Relaxed structures: Pb2P2S7

Films of Pb2P2S7 with (001) faces were cut to different thicknesses. Each has the bulk's composition, and bare surfaces. The in-plane lattice was held at the bulk's, and all atoms relaxed.

Pb2P2S7 (C2), relaxed in PBEsol (VASP):
{"group": "C2", "cell": {"a": 11.771, "b": 6.127, "c": 7.6, "beta": 106.68}, "sites": [["P", "4c", 0.1096, 0.0149, 0.7169], ["Pb", "4c", 0.1898, 0.9365, 0.2427], ["S", "2b", 0, 0.2127, 0.5], ["S", "4c", 0.0329, 0.7383, 0.7618], ["S", "4c", 0.1371, 0.2381, 0.9217], ["S", "4c", 0.2347, 0.4597, 0.3456]]}

The (001) surface of Pb2P2S7 (C2), 7.3 Å film, relaxed in PBEsol (VASP):
11
Lattice="6.1263 0 0 -3.0631 5.8854 0 0 0 19.1399" pbc="T T F"
S 1.44 1.864 6.46
S 4.515 0.963 7.759
Pb 2.573 4.257 7.848
P 0.144 1.896 7.959
S -0.188 3.894 8.462
S 1.335 1.091 9.57
S 2.875 4.173 10.678
P 0.144 0.286 11.181
Pb -0.49 3.81 11.292
S 4.515 1.218 11.38
S 1.44 0.318 12.68

The (001) surface of Pb2P2S7 (C2), 14.6 Å film, relaxed in PBEsol (VASP):
22
Lattice="6.1263 0 0 -3.0631 5.8854 0 0 0 26.421" pbc="T T F"
S 1.407 1.821 6.456
S 4.477 0.999 7.816
Pb 2.505 4.295 7.822
P 0.113 1.936 7.948
S -0.201 3.924 8.433
S 1.322 1.135 9.571
S 2.827 4.222 10.657
P 0.123 0.314 11.135
Pb -0.317 3.901 11.431
S 4.559 1.301 11.511
S 1.488 0.369 12.636
S 1.488 3.994 13.785
S -1.568 3.062 14.91
Pb 5.809 0.462 14.99
P 0.123 4.05 15.286
S 2.827 0.142 15.764
S 1.322 3.228 16.85
S -0.201 0.44 17.988
P 0.113 2.428 18.473
Pb 2.505 0.068 18.599
S -1.65 3.364 18.605
S 1.407 2.542 19.965

The (001) surface of Pb2P2S7 (C2), 21.8 Å film, relaxed in PBEsol (VASP):
33
Lattice="6.1263 0 0 -3.0631 5.8854 0 0 0 33.7022" pbc="T T F"
S 1.346 1.663 6.615
Pb 2.455 4.582 7.735
S 4.434 1.185 8.148
P 0.103 2.083 8.077
S -0.205 4.108 8.294
S 1.276 1.509 9.855
S 2.837 4.378 10.521
P 0.179 0.368 11.272
Pb -0.163 3.918 11.393
S 4.676 1.33 11.964
S 1.586 0.196 12.709
S 1.411 3.852 13.789
Pb 5.596 0.581 14.861
S 4.445 3.168 15.096
P 0.07 4.087 15.31
S 2.871 0.181 15.747
S 1.323 3.273 16.851
S -0.192 0.479 17.955
P 0.07 2.458 18.392
S -1.681 3.377 18.606
Pb 2.533 0.078 18.841
S 1.411 2.693 19.913
S 4.649 0.464 20.993
S -1.45 5.215 21.738
Pb -0.163 2.627 22.309
P 3.243 0.292 22.43
S 2.837 2.167 23.181
S 1.276 5.036 23.847
S -0.205 2.437 25.408
P 0.103 4.462 25.625
S -1.692 5.361 25.554
Pb 2.455 1.963 25.967
S 1.346 4.882 27.087
